H5PCl2 (Imm2)

This crystal was built from H5NCl2 (Cm) by replacing N by P.

Structure relaxed by rev-vdW-DF2 in the program Quantum ESPRESSO. Relaxed separately: the hybrid HSE06+D3(BJ) (VASP) and the machine-learned potential SevenNet-l3i5+D3(BJ).

Computing times, on virtual CPUs of a shared Intel Xeon server
Method | k-points | One run
rev-vdW-DF2 (Quantum ESPRESSO) | 5×5×5 | 4.3 min on 2 CPUs
r2SCAN+D3(BJ) (GPAW) | 5×5×5 | not given
HSE06+D3(BJ) (VASP) | 3×3×3 | not given
RPA@r2SCAN (VASP) | n/a | not given
SevenNet-l3i5+D3(BJ) | n/a | 1 s on 1 CPU
One run is the wall time to compute the 8-atom cell from scratch, at fixed geometry with those k-points, plus any analysis of its bands, orbitals and charges, which differs between methods. Semilocal runs correct the energies, forces and stresses of HSE06+D3(BJ) (VASP) for a coarse k-mesh, and a single run's time leaves them out. The RPA's time for a cell covers about twenty starts of its program, on the primitive cell and several k-meshes, which count as one run.

The formation energy's elemental references include orthorhombic P. HSE06+D3(BJ) (VASP): In tests on layered crystals, this functional made a layer's own lattice about 1% too small, and put the layers about 3% too close. The HSE06+D3(BJ) k-mesh is coarse, which can put its gap about 0.05 eV off.

The crystal is orthorhombic (Imm2). Its primitive cell in fractional coordinates:
a, b, c = 5.775, 5.775, 6.87 Å; α, β, γ = 126.5°, 126.5°, 63.64°
H 0.9527 0.9527 0.4536
H 0.1264 0.1264 0.9561
H 0.1264 0.1264 0.2985
H 0.7034 0.0837 0.8944
H 0.0837 0.7034 0.8944
P 0.0121 0.0121 0.013
Cl 0.7509 0.7509 0.2518
Cl 0.2081 0.2081 0.7089

Band gap (eV): rev-vdW-DF2 gives 4.94, HSE06+D3(BJ) gives 6.59
Formation energy (eV/atom): rev-vdW-DF2 gives −0.323, HSE06+D3(BJ) gives −0.349, SevenNet-l3i5+D3(BJ) gives −0.300
Volume per atom (Å³): rev-vdW-DF2 gives 18.32, HSE06+D3(BJ) gives 17.92, SevenNet-l3i5+D3(BJ) gives 17.83
Harmonic-mean electron mass (m_e): HSE06+D3(BJ) gives 0.482

In rev-vdW-DF2 the gap is indirect; the valence edge is mainly Cl p; the conduction edge is mainly H s and P s. Local-orbital PBEsol+D3 in the program SIESTA disagrees on the formation energy, giving −0.496 eV/atom. LDA in the program ABINIT disagrees on the volume per atom, giving 16.54 Å³.

At 0 K, rev-vdW-DF2 finds almost no stiffness against one strain, though HSE06+D3(BJ) finds no imaginary vibration at the zone centre. The RPA's numerical error is about 5 meV per atom in a crystal with a clear gap and 15 in one without, or at times three times that, so it doesn't resolve smaller differences. In RPA@r2SCAN (VASP), at the rev-vdW-DF2 geometry and so with some strain energy, this crystal's formation energy from the elements is −0.297 eV/atom.